Relaxed structures: GaAs

In GaAs, a fraction x of the As atoms was replaced by Sb. Every composition used one cell of 16 atoms with 8 of these sites, and the atoms and the lattice relaxed.

GaAs (F-43m), relaxed in OFR2 (VASP):
{"group": "F-43m", "cell": {"a": 5.642}, "sites": [["As", "4d", 0.25, 0.25, 0.75], ["Ga", "4a", 0, 0, 0]]}

Ga8Sb3As5 (I-4m2), relaxed in r2SCAN (our DFT code):
{"group": "I-4m2", "cell": {"a": 8.266, "c": 11.699}, "sites": [["As", "2d", 0, 0.5, 0.75], ["As", "8g", 0.2499, 0.2499, 0], ["Ga", "8i", 0, 0.2499, 0.3844], ["Ga", "8i", 0, 0.2582, 0.8784], ["Sb", "2c", 0, 0.5, 0.25], ["Sb", "4e", 0, 0, 0.2507]]}

Ga8Sb3As5 (I-4m2), relaxed in PBEsol (our DFT code):
{"group": "I-4m2", "cell": {"a": 8.247, "c": 11.682}, "sites": [["As", "2d", 0, 0.5, 0.75], ["As", "8g", 0.2497, 0.2497, 0], ["Ga", "8i", 0, 0.2498, 0.3845], ["Ga", "8i", 0, 0.2585, 0.8785], ["Sb", "2c", 0, 0.5, 0.25], ["Sb", "4e", 0, 0, 0.2505]]}

Ga8Sb5As3 (I-4m2), relaxed in r2SCAN (our DFT code):
{"group": "I-4m2", "cell": {"a": 8.431, "c": 11.929}, "sites": [["As", "2d", 0, 0.5, 0.75], ["As", "4e", 0, 0, 0.2493], ["Ga", "8i", 0, 0.24, 0.3702], ["Ga", "8i", 0, 0.251, 0.8669], ["Sb", "2c", 0, 0.5, 0.25], ["Sb", "8g", 0.2495, 0.2495, 0.5]]}

Ga8Sb5As3 (I-4m2), relaxed in PBEsol (our DFT code):
{"group": "I-4m2", "cell": {"a": 8.408, "c": 11.901}, "sites": [["As", "2d", 0, 0.5, 0.75], ["As", "4e", 0, 0, 0.2491], ["Ga", "8i", 0, 0.2398, 0.3702], ["Ga", "8i", 0, 0.2511, 0.8666], ["Sb", "2c", 0, 0.5, 0.25], ["Sb", "8g", 0.2497, 0.2497, 0.5]]}

Ga8Sb5As3 (I-4m2), relaxed in OFR2 (VASP):
{"group": "I-4m2", "cell": {"a": 8.378, "c": 11.859}, "sites": [["As", "2d", 0, 0.5, 0.75], ["As", "4e", 0, 0, 0.249], ["Ga", "8i", 0, 0.2399, 0.3702], ["Ga", "8i", 0, 0.251, 0.8668], ["Sb", "2c", 0, 0.5, 0.25], ["Sb", "8g", 0.2496, 0.2496, 0.5]]}

Ga8Sb7As (F-43m), relaxed in r2SCAN (our DFT code):
{"group": "F-43m", "cell": {"a": 12.156}, "sites": [["As", "4c", 0.25, 0.25, 0.25], ["Ga", "16e", 0.1247, 0.1247, 0.6247], ["Ga", "16e", 0.1297, 0.1297, 0.1297], ["Sb", "4d", 0.25, 0.25, 0.75], ["Sb", "24f", 0, 0, 0.2499]]}

Ga8Sb7As (F-43m), relaxed in PBEsol (our DFT code):
{"group": "F-43m", "cell": {"a": 12.114}, "sites": [["As", "4c", 0.25, 0.25, 0.25], ["Ga", "16e", 0.1247, 0.1247, 0.6247], ["Ga", "16e", 0.1297, 0.1297, 0.1297], ["Sb", "4d", 0.25, 0.25, 0.75], ["Sb", "24f", 0, 0, 0.2498]]}

GaSb (F-43m), relaxed in OFR2 (VASP):
{"group": "F-43m", "cell": {"a": 6.086}, "sites": [["Ga", "4a", 0, 0, 0], ["Sb", "4d", 0.25, 0.25, 0.75]]}
